Relaxed structures: ScHfSn

Films of ScHfSn with (100) faces were cut to different thicknesses. Each has the bulk's composition, and bare surfaces. Indices refer to the conventional cell of the ordered crystal (P4/nmm). On the tetragonal axes of the simpler crystal in which Sc and Sn aren't told apart, (100) is of the type {110}. The in-plane lattice was held at the bulk's, and all atoms relaxed.

The (100) surface of ScHfSn (P4/nmm), 6.3 Å film, relaxed in r2SCAN:
9
Lattice="4.2324 0 0 0 7.8141 0 0 0 17.183" pbc="T T F"
Sn 0 2.162 6.439
Hf 2.116 0.081 6.483
Sc 0 5.197 6.635
Sc 2.116 2.554 8.591
Sn 2.116 5.624 8.591
Hf 0 7.801 8.591
Sc 0 5.197 10.548
Hf 2.116 0.081 10.7
Sn 0 2.162 10.744

The (100) surface of ScHfSn (P4/nmm), 6.3 Å film, relaxed in PBEsol:
9
Lattice="4.1839 0 0 0 7.7505 0 0 0 17.183" pbc="T T F"
Hf 2.092 0.066 6.517
Sn 0 2.159 6.468
Sc 0 5.164 6.643
Sc 2.092 2.541 8.591
Sn 2.092 5.563 8.591
Hf 0 7.726 8.591
Sc 0 5.164 10.54
Hf 2.092 0.066 10.666
Sn 0 2.159 10.715

The (100) surface of ScHfSn (P4/nmm), 8.4 Å film, relaxed in r2SCAN:
12
Lattice="4.2324 0 0 0 7.8141 0 0 0 19.2744" pbc="T T F"
Sn 0 2.158 6.399
Hf 2.116 0.057 6.486
Sc 0 5.205 6.645
Sc 2.116 2.571 8.501
Hf 0 0.019 8.561
Sn 2.116 5.616 8.586
Sn 0 2.198 10.688
Hf 2.116 7.795 10.714
Sc 0 5.243 10.774
Sc 2.116 2.609 12.63
Hf 0 7.757 12.788
Sn 2.116 5.657 12.875

The (100) surface of ScHfSn (P4/nmm), 8.4 Å film, relaxed in PBEsol:
12
Lattice="4.1839 0 0 0 7.7505 0 0 0 19.2744" pbc="T T F"
Sn 0 2.137 6.423
Hf 2.092 0.029 6.524
Sc 0 5.157 6.674
Sc 2.092 2.552 8.504
Hf 0 0.01 8.573
Sn 2.092 5.555 8.611
Sn 0 2.196 10.664
Hf 2.092 7.741 10.701
Sc 0 5.198 10.77
Sc 2.092 2.594 12.6
Hf 0 7.721 12.75
Sn 2.092 5.613 12.851

The (100) surface of ScHfSn (P4/nmm), 10.5 Å film, relaxed in r2SCAN:
15
Lattice="4.2324 0 0 0 7.8141 0 0 0 21.3659" pbc="T T F"
Sn 0 2.151 6.412
Hf 2.116 0.087 6.491
Sc 0 5.211 6.606
Sc 2.116 2.582 8.529
Sn 2.116 5.611 8.555
Hf 0 7.799 8.582
Sn 0 2.203 10.683
Sc 0 5.229 10.683
Hf 2.116 7.801 10.683
Sc 2.116 2.582 12.837
Sn 2.116 5.611 12.811
Hf 0 7.799 12.784
Sc 0 5.211 14.76
Hf 2.116 0.087 14.875
Sn 0 2.151 14.953

The (100) surface of ScHfSn (P4/nmm), 10.5 Å film, relaxed in PBEsol:
15
Lattice="4.1839 0 0 0 7.7505 0 0 0 21.3659" pbc="T T F"
Hf 2.092 0.062 6.537
Sn 0 2.146 6.451
Sc 0 5.176 6.635
Sc 2.092 2.563 8.544
Sn 2.092 5.558 8.583
Hf 0 7.738 8.601
Sn 0 2.197 10.683
Sc 0 5.18 10.683
Hf 2.092 7.745 10.683
Sc 2.092 2.563 12.821
Sn 2.092 5.558 12.783
Hf 0 7.738 12.765
Sc 0 5.176 14.731
Hf 2.092 0.062 14.829
Sn 0 2.146 14.915

The (100) surface of ScHfSn (P4/nmm), 12.5 Å film, relaxed in r2SCAN:
18
Lattice="4.2324 0 0 0 7.8141 0 0 0 23.4574" pbc="T T F"
Sn 0 2.157 6.389
Hf 2.116 0.081 6.478
Sc 0 5.214 6.601
Sc 2.116 2.582 8.498
Sn 2.116 5.62 8.557
Hf 0 7.81 8.567
Sn 0 2.209 10.665
Sc 0 5.218 10.69
Hf 2.116 7.804 10.69
Hf 0 0.01 12.767
Sc 2.116 2.596 12.767
Sn 2.116 5.605 12.793
Hf 2.116 0.004 14.891
Sn 0 2.194 14.9
Sc 0 5.233 14.959
Sc 2.116 2.6 16.856
Hf 0 7.734 16.979
Sn 2.116 5.657 17.069

The (100) surface of ScHfSn (P4/nmm), 12.5 Å film, relaxed in PBEsol:
18
Lattice="4.1839 0 0 0 7.7505 0 0 0 23.4574" pbc="T T F"
Sn 0 2.138 6.436
Hf 2.092 0.05 6.542
Sc 0 5.165 6.653
Sc 2.092 2.554 8.523
Sn 2.092 5.553 8.603
Hf 0 7.734 8.599
Sn 0 2.195 10.672
Sc 0 5.164 10.708
Hf 2.092 7.74 10.698
Sc 2.092 2.586 12.75
Hf 0 0.011 12.759
Sn 2.092 5.556 12.786
Hf 2.092 0.016 14.858
Sn 0 2.197 14.854
Sc 0 5.197 14.934
Sc 2.092 2.586 16.804
Hf 0 7.7 16.916
Sn 2.092 5.613 17.021
